Relaxed structures: Gd2O3

In Gd2O3, every Gd atom was replaced by Sc, Y or La. Each began in the structure of Gd2O3, and the atoms and the lattice relaxed within its symmetry.

Gd2O3 (P-3m1), spin-polarized, relaxed in PBE (VASP):
{"group": "P-3m1", "cell": {"a": 3.744, "c": 5.961}, "sites": [["Gd", "2d", "1/3", "2/3", 0.2487], ["O", "1a", 0, 0, 0], ["O", "2d", "1/3", "2/3", 0.6454]]}

Sc2O3 (P-3m1), relaxed in PBE (VASP):
{"group": "P-3m1", "cell": {"a": 3.39, "c": 5.666}, "sites": [["O", "1a", 0, 0, 0], ["O", "2d", "1/3", "2/3", 0.6479], ["Sc", "2d", "1/3", "2/3", 0.2489]]}

Y2O3 (P-3m1), relaxed in PBE (VASP):
{"group": "P-3m1", "cell": {"a": 3.67, "c": 5.898}, "sites": [["O", "1a", 0, 0, 0], ["O", "2d", "1/3", "2/3", 0.6464], ["Y", "2d", "1/3", "2/3", 0.2499]]}

Y2O3 (P-3m1), held on the lattice of Gd2O3, relaxed in PBE (VASP):
{"group": "P-3m1", "cell": {"a": 3.743, "c": 5.961}, "sites": [["O", "1a", 0, 0, 0], ["O", "2d", "1/3", "2/3", 0.6466], ["Y", "2d", "1/3", "2/3", 0.2527]]}
